Relaxed structures: PbF2

In PbF2, a fraction x of the Pb atoms was replaced by Ba. Every composition used one cell of 12 atoms with 4 of these sites, and the atoms and the lattice relaxed.

PbF2 (Fm-3m), relaxed in vdW-DF (SIESTA):
{"group": "Fm-3m", "cell": {"a": 6.039}, "sites": [["F", "8c", 0.25, 0.25, 0.25], ["Pb", "4a", 0, 0, 0]]}

BaPbF4 (P4/mmm), relaxed in LDA (ABINIT):
{"group": "P4/mmm", "cell": {"a": 4.198, "c": 5.929}, "sites": [["Ba", "1a", 0, 0, 0], ["F", "4i", 0, 0.5, 0.26], ["Pb", "1d", 0.5, 0.5, 0.5]]}

BaPbF4 (P4/mmm), relaxed in vdW-DF (SIESTA):
{"group": "P4/mmm", "cell": {"a": 4.36, "c": 6.133}, "sites": [["Ba", "1a", 0, 0, 0], ["F", "4i", 0, 0.5, 0.2584], ["Pb", "1d", 0.5, 0.5, 0.5]]}

Ba3PbF8 (Pm-3m), relaxed in PBEsol (VASP) (doubtful):
{"group": "Pm-3m", "cell": {"a": 6.07}, "sites": [["Ba", "3d", 0, 0, 0.5], ["F", "8g", 0.2543, 0.2543, 0.2543], ["Pb", "1b", 0.5, 0.5, 0.5]]}
